Relaxed structures: Ru2As3P

In Ru2As3P, one Ru atom in 8 (next to 5 As and 1 P) was replaced by Co or Re. All runs used one cell of 24 atoms, in which the atoms and the lattice relaxed.

Co substituting for Ru (next to 5 As and 1 P) in Ru2As3P (Pm), 1 in 8, spin-polarized, relaxed in r2SCAN:
24
Lattice="-5.3282 5.9548 -0.0049 -5.3282 -5.9548 -0.0049 5.234 0 6.1091" pbc="T T T"
Ru -5.323 0.019 -0.004
Ru -5.323 2.958 -0.004
As -3.467 -4.466 0.817
As -3.468 -1.479 0.809
As -3.466 1.489 0.798
As -3.468 4.456 0.809
As -0.917 -3.02 2.279
As -6.245 0.043 2.274
As -0.86 0.01 2.274
As -0.86 2.968 2.274
Co -2.611 -4.466 3.142
Ru -2.614 -1.441 3.139
Ru -2.614 1.489 3.142
Ru -2.614 4.418 3.139
As -4.359 -3.022 3.887
As -4.418 0.009 3.893
As 0.969 0.045 3.892
As -4.418 2.968 3.893
P -1.752 -4.466 5.314
P -1.752 -1.475 5.314
P -1.754 1.489 5.322
P -1.752 4.452 5.314
Ru -0.093 -5.949 6.103
Ru -0.093 -2.983 6.103

Co substituting for Ru (next to 5 As and 1 P) in Ru2As3P (Pm), 1 in 8, spin-polarized, relaxed in PBEsol:
24
Lattice="-5.3223 5.8751 0.0006 -5.3223 -5.8751 0.0006 5.2219 0 6.0613" pbc="T T T"
Ru -5.322 -5.868 0.001
Ru -5.322 -2.945 0.001
Ru -5.317 0.018 0.004
Ru -5.317 2.92 0.004
As -3.462 -4.406 0.843
As -3.463 -1.463 0.813
As -3.455 1.469 0.799
As -3.463 4.401 0.813
As -0.919 -2.982 2.251
As -6.242 0.045 2.252
As -0.861 0.008 2.25
As -0.861 2.929 2.25
Co -2.611 -4.406 3.124
Ru -2.615 -1.433 3.121
Ru -2.616 1.469 3.125
Ru -2.615 4.37 3.121
As -4.357 -2.984 3.879
As -4.419 0.007 3.879
As 0.965 0.047 3.878
As -4.419 2.93 3.879
P -1.758 -4.406 5.244
P -1.756 -1.458 5.272
P -1.761 1.469 5.282
P -1.756 4.396 5.272

Re substituting for Ru (next to 5 As and 1 P) in Ru2As3P (Pm), 1 in 8, spin-polarized, relaxed in r2SCAN:
24
Lattice="-5.3751 5.9417 -0.0029 -5.3751 -5.9417 -0.0029 5.2777 0 6.1611" pbc="T T T"
Ru -5.37 -2.969 -0.001
Ru -5.373 -0.003 -0.003
Ru -5.373 2.974 -0.003
Ru -5.37 5.94 -0.001
As -3.498 -4.456 0.779
As -3.501 -1.48 0.806
As -3.506 1.485 0.828
As -3.501 4.451 0.806
As -0.863 -2.97 2.287
As -6.238 -0.001 2.284
As -0.887 -0.006 2.286
As -0.887 2.977 2.286
Re -2.638 -4.456 3.168
Ru -2.637 -1.489 3.168
Ru -2.639 1.485 3.169
Ru -2.637 4.46 3.168
As -4.463 -2.972 3.934
As -4.441 -0.007 3.937
As 0.912 0.001 3.937
As -4.441 2.978 3.937
P -1.769 -4.456 5.407
P -1.765 -1.482 5.372
P -1.764 1.485 5.357
P -1.765 4.453 5.372

Re substituting for Ru (next to 5 As and 1 P) in Ru2As3P (Pm), 1 in 8, spin-polarized, relaxed in PBEsol:
24
Lattice="-5.3642 5.8877 -0.0011 -5.3642 -5.8877 -0.0011 5.265 0 6.1147" pbc="T T T"
Ru -5.358 -2.931 0.003
Ru -5.364 -0.004 -0.001
Ru -5.364 2.948 -0.001
Ru -5.358 5.875 0.003
As -3.487 -4.416 0.798
As -3.492 -1.466 0.811
As -3.496 1.472 0.822
As -3.492 4.41 0.811
As -0.872 -2.942 2.259
As -6.236 -0.002 2.258
As -0.888 -0.005 2.26
As -0.888 2.949 2.26
Ru -2.632 -1.463 3.144
Ru -2.632 4.407 3.144
Re -2.637 -4.416 3.154
Ru -2.638 1.472 3.151
As -4.449 -2.94 3.916
As -4.431 -0.007 3.921
As 0.915 -0.003 3.917
As -4.431 2.951 3.921
P -1.758 -4.416 5.342
P -1.765 -1.47 5.322
P -1.764 1.472 5.318
P -1.765 4.414 5.322
